Relaxed structures: FeSe

Biaxial strain was applied to FeSe in the (001) plane. Positive strain is tensile. The atoms and the rest of the lattice relaxed, so that the only stress is the imposed one.

FeSe (P4/nmm), -0.5% biaxial strain in the (001) plane, relaxed in rev-vdW-DF2 (VASP) (doubtful):
{"group": "P4/nmm", "origin": 2, "cell": {"a": 3.624, "c": 5.498}, "sites": [["Fe", "2a", 0.25, 0.75, 0], ["Se", "2c", 0.25, 0.25, 0.7428]]}

FeSe (P4/nmm), -1% biaxial strain in the (001) plane, relaxed in rev-vdW-DF2 (VASP) (doubtful):
{"group": "P4/nmm", "origin": 2, "cell": {"a": 3.606, "c": 5.525}, "sites": [["Fe", "2a", 0.25, 0.75, 0], ["Se", "2c", 0.25, 0.25, 0.7421]]}

FeSe (P4/nmm), -1.5% biaxial strain in the (001) plane, relaxed in rev-vdW-DF2 (VASP) (doubtful):
{"group": "P4/nmm", "origin": 2, "cell": {"a": 3.588, "c": 5.549}, "sites": [["Fe", "2a", 0.25, 0.75, 0], ["Se", "2c", 0.25, 0.25, 0.7414]]}

FeSe (P4/nmm), -1.5% biaxial strain in the (001) plane, other dimensions held, relaxed in rev-vdW-DF2 (VASP) (doubtful):
{"group": "P4/nmm", "origin": 2, "cell": {"a": 3.588, "c": 5.472}, "sites": [["Fe", "2a", 0.25, 0.75, 0], ["Se", "2c", 0.25, 0.25, 0.7383]]}
